Relaxed structures: GaB2P2Sb

In GaB2P2Sb, every Ga atom was replaced by Al or In. Each began in the structure of GaB2P2Sb, and the atoms and the lattice relaxed within its symmetry.

GaB2P2Sb (P3m1), relaxed in PBEsol+D3(BJ) (GPAW):
{"group": "P3m1", "cell": {"a": 3.557, "c": 8.862}, "sites": [["B", "1b", "1/3", "2/3", 0.6746], ["B", "1c", "2/3", "1/3", 0.3301], ["Ga", "1a", 0, 0, 0.0015], ["P", "1a", 0, 0, 0.2661], ["P", "1b", "1/3", "2/3", 0.8926], ["Sb", "1c", "2/3", "1/3", 0.5851]]}

GaB2P2Sb (P3m1), relaxed in BEEF-vdW (VASP):
{"group": "P3m1", "cell": {"a": 3.627, "c": 8.982}, "sites": [["B", "1b", "1/3", "2/3", 0.6769], ["B", "1c", "2/3", "1/3", 0.3297], ["Ga", "1a", 0, 0, 0.9987], ["P", "1a", 0, 0, 0.2634], ["P", "1b", "1/3", "2/3", 0.8948], ["Sb", "1c", "2/3", "1/3", 0.5864]]}

GaB2P2Sb (P3m1), relaxed in revTPSS (VASP):
{"group": "P3m1", "cell": {"a": 3.592, "c": 8.917}, "sites": [["B", "1b", "1/3", "2/3", 0.6767], ["B", "1c", "2/3", "1/3", 0.329], ["Ga", "1a", 0, 0, 0.9998], ["P", "1a", 0, 0, 0.2634], ["P", "1b", "1/3", "2/3", 0.8953], ["Sb", "1c", "2/3", "1/3", 0.5858]]}

GaB2P2Sb (P3m1), relaxed in HSE06 (our DFT code):
{"group": "P3m1", "cell": {"a": 3.59, "c": 8.9}, "sites": [["B", "1b", "1/3", "2/3", 0.6756], ["B", "1c", "2/3", "1/3", 0.3302], ["Ga", "1a", 0, 0, 0.9993], ["P", "1a", 0, 0, 0.2639], ["P", "1b", "1/3", "2/3", 0.8948], ["Sb", "1c", "2/3", "1/3", 0.5861]]}

GaB2P2Sb (P3m1), relaxed in HISS (our DFT code):
{"group": "P3m1", "cell": {"a": 3.574, "c": 8.853}, "sites": [["B", "1b", "1/3", "2/3", 0.6756], ["B", "1c", "2/3", "1/3", 0.3301], ["Ga", "1a", 0, 0, 0.9992], ["P", "1a", 0, 0, 0.2634], ["P", "1b", "1/3", "2/3", 0.8954], ["Sb", "1c", "2/3", "1/3", 0.5863]]}

AlB2P2Sb (P3m1), relaxed in PBEsol+D3(BJ) (GPAW):
{"group": "P3m1", "cell": {"a": 3.55, "c": 8.896}, "sites": [["Al", "1a", 0, 0, 0.0014], ["B", "1b", "1/3", "2/3", 0.6739], ["B", "1c", "2/3", "1/3", 0.331], ["P", "1a", 0, 0, 0.2664], ["P", "1b", "1/3", "2/3", 0.8926], ["Sb", "1c", "2/3", "1/3", 0.5848]]}

AlB2P2Sb (P3m1), relaxed in BEEF-vdW (VASP):
{"group": "P3m1", "cell": {"a": 3.624, "c": 9.012}, "sites": [["Al", "1a", 0, 0, 0.999], ["B", "1b", "1/3", "2/3", 0.6761], ["B", "1c", "2/3", "1/3", 0.3304], ["P", "1a", 0, 0, 0.2638], ["P", "1b", "1/3", "2/3", 0.8947], ["Sb", "1c", "2/3", "1/3", 0.586]]}

AlB2P2Sb (P3m1), relaxed in revTPSS (VASP):
{"group": "P3m1", "cell": {"a": 3.598, "c": 8.978}, "sites": [["Al", "1a", 0, 0, 0.9998], ["B", "1b", "1/3", "2/3", 0.6752], ["B", "1c", "2/3", "1/3", 0.3308], ["P", "1a", 0, 0, 0.2648], ["P", "1b", "1/3", "2/3", 0.894], ["Sb", "1c", "2/3", "1/3", 0.5855]]}

AlB2P2Sb (P3m1), relaxed in HISS (our DFT code):
{"group": "P3m1", "cell": {"a": 3.577, "c": 8.917}, "sites": [["Al", "1a", 0, 0, 0.9995], ["B", "1b", "1/3", "2/3", 0.6741], ["B", "1c", "2/3", "1/3", 0.3317], ["P", "1a", 0, 0, 0.2651], ["P", "1b", "1/3", "2/3", 0.8937], ["Sb", "1c", "2/3", "1/3", 0.5858]]}

InB2P2Sb (P3m1), relaxed in PBEsol+D3(BJ) (GPAW):
{"group": "P3m1", "cell": {"a": 3.603, "c": 9.243}, "sites": [["B", "1b", "1/3", "2/3", 0.6671], ["B", "1c", "2/3", "1/3", 0.338], ["In", "1a", 0, 0, 0.0087], ["P", "1a", 0, 0, 0.2789], ["P", "1b", "1/3", "2/3", 0.8749], ["Sb", "1c", "2/3", "1/3", 0.5825]]}

InB2P2Sb (P3m1), relaxed in BEEF-vdW (VASP):
{"group": "P3m1", "cell": {"a": 3.718, "c": 9.387}, "sites": [["B", "1b", "1/3", "2/3", 0.6683], ["B", "1c", "2/3", "1/3", 0.3396], ["In", "1a", 0, 0, 0.0038], ["P", "1a", 0, 0, 0.2774], ["P", "1b", "1/3", "2/3", 0.8761], ["Sb", "1c", "2/3", "1/3", 0.5848]]}

InB2P2Sb (P3m1), relaxed in revTPSS (VASP):
{"group": "P3m1", "cell": {"a": 3.661, "c": 9.367}, "sites": [["B", "1b", "1/3", "2/3", 0.6675], ["B", "1c", "2/3", "1/3", 0.339], ["In", "1a", 0, 0, 0.0071], ["P", "1a", 0, 0, 0.2788], ["P", "1b", "1/3", "2/3", 0.8744], ["Sb", "1c", "2/3", "1/3", 0.5832]]}

InB2P2Sb (P3m1), relaxed in HSE06 (our DFT code):
{"group": "P3m1", "cell": {"a": 3.676, "c": 9.282}, "sites": [["B", "1b", "1/3", "2/3", 0.6671], ["B", "1c", "2/3", "1/3", 0.3401], ["In", "1a", 0, 0, 0.0038], ["P", "1a", 0, 0, 0.2769], ["P", "1b", "1/3", "2/3", 0.8771], ["Sb", "1c", "2/3", "1/3", 0.585]]}

InB2P2Sb (P3m1), relaxed in HISS (our DFT code):
{"group": "P3m1", "cell": {"a": 3.661, "c": 9.231}, "sites": [["B", "1b", "1/3", "2/3", 0.6671], ["B", "1c", "2/3", "1/3", 0.34], ["In", "1a", 0, 0, 0.0035], ["P", "1a", 0, 0, 0.2763], ["P", "1b", "1/3", "2/3", 0.8779], ["Sb", "1c", "2/3", "1/3", 0.5852]]}

AlB2P2Sb (P3m1), held on the lattice of GaB2P2Sb, relaxed in PBEsol+D3(BJ) (GPAW):
{"group": "P3m1", "cell": {"a": 3.557, "c": 8.86}, "sites": [["Al", "1a", 0, 0, 0.0012], ["B", "1b", "1/3", "2/3", 0.6737], ["B", "1c", "2/3", "1/3", 0.3308], ["P", "1a", 0, 0, 0.2665], ["P", "1b", "1/3", "2/3", 0.893], ["Sb", "1c", "2/3", "1/3", 0.5849]]}

AlB2P2Sb (P3m1), held on the lattice of GaB2P2Sb, relaxed in BEEF-vdW (VASP):
{"group": "P3m1", "cell": {"a": 3.627, "c": 8.98}, "sites": [["Al", "1a", 0, 0, 0.9989], ["B", "1b", "1/3", "2/3", 0.6759], ["B", "1c", "2/3", "1/3", 0.3303], ["P", "1a", 0, 0, 0.2639], ["P", "1b", "1/3", "2/3", 0.895], ["Sb", "1c", "2/3", "1/3", 0.5861]]}

AlB2P2Sb (P3m1), held on the lattice of GaB2P2Sb, relaxed in revTPSS (VASP):
{"group": "P3m1", "cell": {"a": 3.592, "c": 8.915}, "sites": [["Al", "1a", 0, 0, 0.9999], ["B", "1b", "1/3", "2/3", 0.6749], ["B", "1c", "2/3", "1/3", 0.3304], ["P", "1a", 0, 0, 0.265], ["P", "1b", "1/3", "2/3", 0.8943], ["Sb", "1c", "2/3", "1/3", 0.5855]]}

AlB2P2Sb (P3m1), held on the lattice of GaB2P2Sb, relaxed in HSE06 (our DFT code):
{"group": "P3m1", "cell": {"a": 3.59, "c": 8.898}, "sites": [["Al", "1a", 0, 0, 0.9997], ["B", "1b", "1/3", "2/3", 0.6741], ["B", "1c", "2/3", "1/3", 0.3311], ["P", "1a", 0, 0, 0.2653], ["P", "1b", "1/3", "2/3", 0.894], ["Sb", "1c", "2/3", "1/3", 0.5858]]}

AlB2P2Sb (P3m1), held on the lattice of GaB2P2Sb, relaxed in HISS (our DFT code):
{"group": "P3m1", "cell": {"a": 3.575, "c": 8.851}, "sites": [["Al", "1a", 0, 0, 0.9996], ["B", "1b", "1/3", "2/3", 0.6738], ["B", "1c", "2/3", "1/3", 0.3313], ["P", "1a", 0, 0, 0.2653], ["P", "1b", "1/3", "2/3", 0.8941], ["Sb", "1c", "2/3", "1/3", 0.5859]]}

AlB2P2Sb (P3m1), held on the lattice of GaB2P2Sb, relaxed in LDA (CP2K):
{"group": "P3m1", "cell": {"a": 3.559, "c": 8.815}, "sites": [["Al", "1a", 0, 0, 0], ["B", "1b", "1/3", "2/3", 0.6743], ["B", "1c", "2/3", "1/3", 0.3306], ["P", "1a", 0, 0, 0.2654], ["P", "1b", "1/3", "2/3", 0.8943], ["Sb", "1c", "2/3", "1/3", 0.5855]]}
